Relaxed structures: Nb2O5

A uniaxial stress strained Nb2O5 along [010]. Positive strain is tensile. The atoms and the rest of the lattice relaxed, so that the only stress is the imposed one.

Nb2O5 (C2/c), -1% uniaxial strain along [010], relaxed in PBE (VASP):
{"group": "C2/c", "cell": {"a": 12.906, "b": 4.892, "c": 5.654, "beta": 103.74}, "sites": [["Nb", "8f", 0.1408, 0.2423, 0.7557], ["O", "4e", 0, 0.1093, 0.75], ["O", "8f", 0.1113, 0.4496, 0.4835], ["O", "8f", 0.2055, 0.0672, 0.1286]]}

Nb2O5 (C2/c), +1% uniaxial strain along [010], relaxed in PBE (VASP):
{"group": "C2/c", "cell": {"a": 12.849, "b": 4.991, "c": 5.617, "beta": 103.66}, "sites": [["Nb", "8f", 0.1416, 0.2436, 0.7542], ["O", "4e", 0, 0.117, 0.75], ["O", "8f", 0.1125, 0.4491, 0.4821], ["O", "8f", 0.2045, 0.0673, 0.1283]]}

Nb2O5 (C2/c), +2% uniaxial strain along [010], relaxed in PBE (VASP):
{"group": "C2/c", "cell": {"a": 12.821, "b": 5.04, "c": 5.599, "beta": 103.61}, "sites": [["Nb", "8f", 0.1421, 0.2442, 0.7534], ["O", "4e", 0, 0.1208, 0.75], ["O", "8f", 0.1131, 0.449, 0.4816], ["O", "8f", 0.2041, 0.0671, 0.1281]]}

Nb2O5 (C2/c), +2% uniaxial strain along [010], other dimensions held, relaxed in PBE (VASP):
{"group": "C2/c", "cell": {"a": 12.879, "b": 5.04, "c": 5.636, "beta": 103.71}, "sites": [["Nb", "8f", 0.1422, 0.2444, 0.7538], ["O", "4e", 0, 0.1241, 0.75], ["O", "8f", 0.1138, 0.4499, 0.4843], ["O", "8f", 0.2041, 0.0658, 0.1279]]}
